Relaxed structures: GeAs2Te4

A uniaxial stress strained GeAs2Te4 along [1-100]. Positive strain is tensile. The atoms and the rest of the lattice relaxed, so that the only stress is the imposed one.

GeAs2Te4 (R-3m), relaxed in LDA (CP2K):
{"group": "R-3m", "cell": {"a": 4.069, "c": 39.018}, "sites": [["As", "6c", 0, 0, 0.4242], ["Ge", "3a", 0, 0, 0], ["Te", "6c", 0, 0, 0.1309], ["Te", "6c", 0, 0, 0.2892]]}

GeAs2Te4 (R-3m), -1.2% uniaxial strain along [1-100], relaxed in r2SCAN+rVV10 (our DFT code):
{"group": "C2/m", "cell": {"a": 6.991, "b": 4.096, "c": 13.714, "beta": 100.23}, "sites": [["As", "4i", 0.0777, 0.5, 0.7327], ["Ge", "2a", 0, 0, 0], ["Te", "4i", 0.1286, 0, 0.3833], ["Te", "4i", 0.2101, 0.5, 0.1295]]}

GeAs2Te4 (R-3m), -1.2% uniaxial strain along [1-100], relaxed in rVV10 (our DFT code):
{"group": "C2/m", "cell": {"a": 7.188, "b": 4.21, "c": 13.692, "beta": 100.48}, "sites": [["As", "4i", 0.0748, 0.5, 0.7251], ["Ge", "2a", 0, 0, 0], ["Te", "4i", 0.1315, 0, 0.3925], ["Te", "4i", 0.2115, 0.5, 0.1336]]}

GeAs2Te4 (R-3m), -1.2% uniaxial strain along [1-100], relaxed in LDA (CP2K):
{"group": "C2/m", "cell": {"a": 6.964, "b": 4.078, "c": 13.304, "beta": 100.45}, "sites": [["As", "4i", 0.0756, 0.5, 0.7281], ["Ge", "2a", 0, 0, 0], ["Te", "4i", 0.1314, 0, 0.3919], ["Te", "4i", 0.211, 0.5, 0.1322]]}

GeAs2Te4 (R-3m), -2.4% uniaxial strain along [1-100], relaxed in r2SCAN+rVV10 (our DFT code):
{"group": "C2/m", "cell": {"a": 6.906, "b": 4.108, "c": 13.796, "beta": 100.53}, "sites": [["As", "4i", 0.0777, 0.5, 0.7331], ["Ge", "2a", 0, 0, 0], ["Te", "4i", 0.1294, 0, 0.3828], ["Te", "4i", 0.2103, 0.5, 0.1292]]}

GeAs2Te4 (R-3m), -2.4% uniaxial strain along [1-100], relaxed in rVV10 (our DFT code):
{"group": "C2/m", "cell": {"a": 7.1, "b": 4.221, "c": 13.776, "beta": 100.74}, "sites": [["As", "4i", 0.0747, 0.5, 0.7256], ["Ge", "2a", 0, 0, 0], ["Te", "4i", 0.1322, 0, 0.3919], ["Te", "4i", 0.2117, 0.5, 0.1333]]}

GeAs2Te4 (R-3m), -2.4% uniaxial strain along [1-100], relaxed in LDA (CP2K):
{"group": "C2/m", "cell": {"a": 6.879, "b": 4.088, "c": 13.394, "beta": 100.72}, "sites": [["As", "4i", 0.0753, 0.5, 0.7288], ["Ge", "2a", 0, 0, 0], ["Te", "4i", 0.1321, 0, 0.391], ["Te", "4i", 0.2112, 0.5, 0.1318]]}

GeAs2Te4 (R-3m), -3.6% uniaxial strain along [1-100], relaxed in r2SCAN+rVV10 (our DFT code):
{"group": "C2/m", "cell": {"a": 6.822, "b": 4.121, "c": 13.876, "beta": 100.9}, "sites": [["As", "4i", 0.0775, 0.5, 0.7335], ["Ge", "2a", 0, 0, 0], ["Te", "4i", 0.1307, 0, 0.3824], ["Te", "4i", 0.2107, 0.5, 0.129]]}

GeAs2Te4 (R-3m), -3.6% uniaxial strain along [1-100], relaxed in rVV10 (our DFT code):
{"group": "C2/m", "cell": {"a": 7.013, "b": 4.234, "c": 13.86, "beta": 101.03}, "sites": [["As", "4i", 0.0743, 0.5, 0.726], ["Ge", "2a", 0, 0, 0], ["Te", "4i", 0.1331, 0, 0.3913], ["Te", "4i", 0.212, 0.5, 0.1331]]}

GeAs2Te4 (R-3m), -3.6% uniaxial strain along [1-100], relaxed in LDA (CP2K):
{"group": "C2/m", "cell": {"a": 6.795, "b": 4.1, "c": 13.485, "beta": 101.07}, "sites": [["As", "4i", 0.0745, 0.5, 0.7293], ["Ge", "2a", 0, 0, 0], ["Te", "4i", 0.1336, 0, 0.3902], ["Te", "4i", 0.2117, 0.5, 0.1315]]}

GeAs2Te4 (R-3m), -3.6% uniaxial strain along [1-100], other dimensions held, relaxed in r2SCAN+rVV10 (our DFT code):
{"group": "C2/m", "cell": {"a": 6.821, "b": 4.085, "c": 13.613, "beta": 99.62}, "sites": [["As", "4i", 0.085, 0.5, 0.731], ["Ge", "2a", 0, 0, 0], ["Te", "4i", 0.1195, 0, 0.3867], ["Te", "4i", 0.2071, 0.5, 0.1302]]}

GeAs2Te4 (R-3m), -3.6% uniaxial strain along [1-100], other dimensions held, relaxed in rVV10 (our DFT code):
{"group": "C2/m", "cell": {"a": 7.013, "b": 4.2, "c": 13.592, "beta": 99.9}, "sites": [["As", "4i", 0.0792, 0.5, 0.7242], ["Ge", "2a", 0, 0, 0], ["Te", "4i", 0.1256, 0, 0.3949], ["Te", "4i", 0.2098, 0.5, 0.134]]}

GeAs2Te4 (R-3m), -3.6% uniaxial strain along [1-100], other dimensions held, relaxed in LDA (CP2K):
{"group": "C2/m", "cell": {"a": 6.794, "b": 4.069, "c": 13.202, "beta": 99.88}, "sites": [["As", "4i", 0.0805, 0.5, 0.7269], ["Ge", "2a", 0, 0, 0], ["Te", "4i", 0.1249, 0, 0.3947], ["Te", "4i", 0.209, 0.5, 0.1327]]}
